Relaxed structures: PbZn4Se5

Hydrostatic pressure was applied to PbZn4Se5. The atoms and the lattice relaxed at each pressure.

PbZn4Se5 (I4/mmm), at 2 GPa, relaxed in PBEsol (VASP):
{"group": "I4/mmm", "cell": {"a": 3.876, "c": 26.694}, "sites": [["Pb", "2a", 0, 0, 0], ["Se", "2b", 0, 0, 0.5], ["Se", "4e", 0, 0, 0.1079], ["Se", "4e", 0, 0, 0.2977], ["Zn", "4e", 0, 0, 0.2031], ["Zn", "4e", 0, 0, 0.393]]}

PbZn4Se5 (I4/mmm), at 4 GPa, relaxed in PBEsol (VASP):
{"group": "I4/mmm", "cell": {"a": 3.844, "c": 26.489}, "sites": [["Pb", "2a", 0, 0, 0], ["Se", "2b", 0, 0, 0.5], ["Se", "4e", 0, 0, 0.1078], ["Se", "4e", 0, 0, 0.298], ["Zn", "4e", 0, 0, 0.2032], ["Zn", "4e", 0, 0, 0.3937]]}

PbZn4Se5 (I4/mmm), at 6 GPa, relaxed in PBEsol (VASP):
{"group": "I4/mmm", "cell": {"a": 3.814, "c": 26.318}, "sites": [["Pb", "2a", 0, 0, 0], ["Se", "2b", 0, 0, 0.5], ["Se", "4e", 0, 0, 0.1076], ["Se", "4e", 0, 0, 0.2982], ["Zn", "4e", 0, 0, 0.2032], ["Zn", "4e", 0, 0, 0.3941]]}
